Relaxed structures: Cu2SiS3

Biaxial strain was applied to Cu2SiS3 in the (010) plane. Positive strain is tensile. The atoms and the rest of the lattice relaxed, so that the only stress is the imposed one.

Cu2SiS3 (Cmc21), relaxed in r2SCAN-L (VASP):
{"group": "Cmc2_1", "cell": {"a": 10.926, "b": 6.366, "c": 6.051}, "sites": [["Cu", "8b", 0.1604, 0.1644, 0.4999], ["S", "4a", 0, 0.3466, 0.6593], ["S", "8b", 0.1614, 0.1772, 0.1245], ["Si", "4a", 0, 0.3307, 0.0304]]}

Cu2SiS3 (Cmc21), +0.75% biaxial strain in the (010) plane, relaxed in r2SCAN (our DFT code):
{"group": "Cmc2_1", "cell": {"a": 10.991, "b": 6.315, "c": 6.087}, "sites": [["Cu", "8b", 0.1618, 0.1646, 0.5006], ["S", "4a", 0, 0.3429, 0.3417], ["S", "8b", 0.1612, 0.1782, 0.8741], ["Si", "4a", 0, 0.3313, 0.9706]]}

Cu2SiS3 (Cmc21), +0.75% biaxial strain in the (010) plane, relaxed in PBEsol (our DFT code):
{"group": "Cmc2_1", "cell": {"a": 10.904, "b": 6.256, "c": 6.052}, "sites": [["Cu", "8b", 0.1616, 0.1657, 0.5008], ["S", "4a", 0, 0.3395, 0.3439], ["S", "8b", 0.1633, 0.1756, 0.8727], ["Si", "4a", 0, 0.3302, 0.9707]]}

Cu2SiS3 (Cmc21), +0.75% biaxial strain in the (010) plane, relaxed in r2SCAN-L (VASP):
{"group": "Cmc2_1", "cell": {"a": 11.008, "b": 6.325, "c": 6.097}, "sites": [["Cu", "8b", 0.1615, 0.1653, 0.501], ["S", "4a", 0, 0.3441, 0.3402], ["S", "8b", 0.1608, 0.1784, 0.8748], ["Si", "4a", 0, 0.3315, 0.9697]]}

Cu2SiS3 (Cmc21), +1.5% biaxial strain in the (010) plane, relaxed in r2SCAN (our DFT code):
{"group": "Cmc2_1", "cell": {"a": 11.073, "b": 6.278, "c": 6.133}, "sites": [["Cu", "8b", 0.1623, 0.1652, 0.5015], ["S", "4a", 0, 0.3409, 0.3409], ["S", "8b", 0.1607, 0.1794, 0.8736], ["Si", "4a", 0, 0.3318, 0.9704]]}

Cu2SiS3 (Cmc21), +1.5% biaxial strain in the (010) plane, relaxed in PBEsol (our DFT code):
{"group": "Cmc2_1", "cell": {"a": 10.986, "b": 6.217, "c": 6.097}, "sites": [["Cu", "8b", 0.1621, 0.1663, 0.5017], ["S", "4a", 0, 0.3373, 0.3433], ["S", "8b", 0.1628, 0.177, 0.8721], ["Si", "4a", 0, 0.3307, 0.9708]]}

Cu2SiS3 (Cmc21), +1.5% biaxial strain in the (010) plane, relaxed in r2SCAN-L (VASP):
{"group": "Cmc2_1", "cell": {"a": 11.09, "b": 6.286, "c": 6.142}, "sites": [["Cu", "8b", 0.162, 0.1658, 0.5022], ["S", "4a", 0, 0.3418, 0.3393], ["S", "8b", 0.1603, 0.1798, 0.8742], ["Si", "4a", 0, 0.3322, 0.9694]]}

Cu2SiS3 (Cmc21), +2.25% biaxial strain in the (010) plane, relaxed in r2SCAN (our DFT code):
{"group": "Cmc2_1", "cell": {"a": 11.155, "b": 6.243, "c": 6.178}, "sites": [["Cu", "8b", 0.1627, 0.1658, 0.5025], ["S", "4a", 0, 0.339, 0.3401], ["S", "8b", 0.1603, 0.1806, 0.8732], ["Si", "4a", 0, 0.3323, 0.9701]]}

Cu2SiS3 (Cmc21), +2.25% biaxial strain in the (010) plane, relaxed in PBEsol (our DFT code):
{"group": "Cmc2_1", "cell": {"a": 11.067, "b": 6.18, "c": 6.142}, "sites": [["Cu", "8b", 0.1624, 0.1669, 0.5026], ["S", "4a", 0, 0.3352, 0.3426], ["S", "8b", 0.1624, 0.1784, 0.8716], ["Si", "4a", 0, 0.3312, 0.9707]]}

Cu2SiS3 (Cmc21), +2.25% biaxial strain in the (010) plane, relaxed in r2SCAN-L (VASP):
{"group": "Cmc2_1", "cell": {"a": 11.171, "b": 6.251, "c": 6.187}, "sites": [["Cu", "8b", 0.1622, 0.1655, 0.5035], ["S", "4a", 0, 0.3396, 0.3382], ["S", "8b", 0.1599, 0.1815, 0.8737], ["Si", "4a", 0, 0.333, 0.9689]]}

Cu2SiS3 (Cmc21), +2.25% biaxial strain in the (010) plane, other dimensions held, relaxed in r2SCAN (our DFT code):
{"group": "Cmc2_1", "cell": {"a": 11.155, "b": 6.353, "c": 6.178}, "sites": [["Cu", "8b", 0.1624, 0.1646, 0.5014], ["S", "4a", 0, 0.3428, 0.3406], ["S", "8b", 0.16, 0.1795, 0.8742], ["Si", "4a", 0, 0.3318, 0.9697]]}

Cu2SiS3 (Cmc21), +2.25% biaxial strain in the (010) plane, other dimensions held, relaxed in PBEsol (our DFT code):
{"group": "Cmc2_1", "cell": {"a": 11.067, "b": 6.296, "c": 6.142}, "sites": [["Cu", "8b", 0.1622, 0.1658, 0.5012], ["S", "4a", 0, 0.3391, 0.3436], ["S", "8b", 0.1622, 0.1769, 0.8726], ["Si", "4a", 0, 0.3306, 0.9704]]}

Cu2SiS3 (Cmc21), +2.25% biaxial strain in the (010) plane, other dimensions held, relaxed in r2SCAN-L (VASP):
{"group": "Cmc2_1", "cell": {"a": 11.171, "b": 6.367, "c": 6.187}, "sites": [["Cu", "8b", 0.1621, 0.1652, 0.5024], ["S", "4a", 0, 0.3439, 0.3388], ["S", "8b", 0.1597, 0.1796, 0.8748], ["Si", "4a", 0, 0.3321, 0.9684]]}
